Trigonal VCo2 from first principles

VCo2 was derived from VCr2 (P-3m1; itself made from Cr by substitution) by replacing Cr by Co.

Structure relaxed by PBEsol in the program VASP. Also run on that structure: revTPSS (VASP). Relaxed separately: the machine-learned potential PET-OMat-S.

Computing times, on virtual CPUs of a shared server
Method | k-points | One run
PBEsol (VASP) | 16×16×7 | 3.3 min on 1 CPU
revTPSS (VASP) | 16×16×7 | 16 min on 2 CPUs
PET-OMat-S | n/a | under 1 s on 1 CPU
One run is the wall time to compute the 3-atom cell from scratch, at fixed geometry with those k-points, plus any analysis of its bands, orbitals and charges, which differs between methods.

The density of states is a broadened average over interpolated bands, and can be 20% or more from the value at the Fermi level itself. The Fermi velocity is from interpolated bands, which at times puts it 10 to 20% too low. Bulk VCo2 was computed with parallel spins. At its relaxed geometry under PBEsol, the lower of two antiparallel starts ends within 15 meV per magnetic atom, so the true order is left open.

The crystal is trigonal (P-3m1). Its primitive cell in POSCAR format:
VCo2
1.0
2.4955 0 0
-1.2478 2.1612 0
0 0 6.084
V Co
1 2
Direct
0 0 0
0.6667 0.3333 0.3373
0.3333 0.6667 0.6627

At 0 K, PET-OMat-S finds no imaginary vibration in a supercell of 48 atoms. In PBEsol it is unstable against its elements.

Property | PBEsol | PET-OMat-S | revTPSS
Formation energy (eV/atom) | 0.038 | 0.057 | n/a
Spin moment per atom (μB) | 0.45 | n/a | 0.58
Volume per atom (Å³) | 10.94 | 11.44 | n/a
Bulk modulus (GPa) | n/a | 178 | n/a
Density of states at E_F (states/eV per atom) | 1.36 | n/a | 1.44
Mean Fermi velocity (10⁵ m/s) | 2.7 | n/a | 2.5

It has no band gap in PBEsol, and the states at the Fermi level are mainly Co d and V d.